Trigonal Na4PtPdC4 from first principles

Na4PtPdC4 was built from Cs4PtPdC4 (P-3m1; itself made from Cs2PdC2 by substitution) by replacing Cs by Na.

We optimised the atoms and lattice with plane-wave PBEsol in VASP, keeping the symmetry. We then ran the hybrid HSE06@PBE (GPAW) on the result. For comparison we relaxed it with the machine-learned potential PET-OMat-S.

Computing times, on virtual CPUs of a shared server
Method | k-points | One run
PBEsol (VASP) | 6×6×3 | not given
HSE06@PBE (GPAW) | 4×4×2 | 2.7 min on 2 CPUs
PET-OMat-S | n/a | under 1 s on 1 CPU
One run is the wall time to compute the 10-atom cell from scratch, at fixed geometry with those k-points, plus any analysis of its bands, orbitals and charges, which differs between methods.

The cell's proportions changed by 24% as it relaxed. Spin-orbit coupling is left out of the properties listed below, though the crystal holds Pt. The formation energy's elemental references include diamond-cubic C.

Property | Method and value
Band gap (eV) | PBEsol gives 0.46, HSE06@PBE gives 1.30
Formation energy (eV/atom) | PBEsol gives 0.050, PET-OMat-S gives −0.064
Volume per atom (Å³) | PBEsol gives 18.02, PET-OMat-S gives 18.61
Bulk modulus (GPa) | PET-OMat-S gives 49
Harmonic-mean electron mass (m_e) | PBEsol gives 0.170

In PBEsol the gap is indirect; the valence edge is mainly Pt d and Pd d; the conduction edge is mainly C p, Pt p and Pd p.

At 0 K, PET-OMat-S finds no imaginary vibration in a supercell of 40 atoms. In PBEsol it is unstable against its elements.

Trigonal, P-3m1 (No. 164), with a = 4.475 Å, c = 10.393 Å
C 2c (0, 0, 0.3119), 2c (0, 0, 0.1895)
Pd 1a (0, 0, 0)
Na 2d (1/3, 2/3, 0.1388), 2d (2/3, 1/3, 0.3631)
Pt 1b (0, 0, 1/2)

Na has 3 C at 2.64 Å.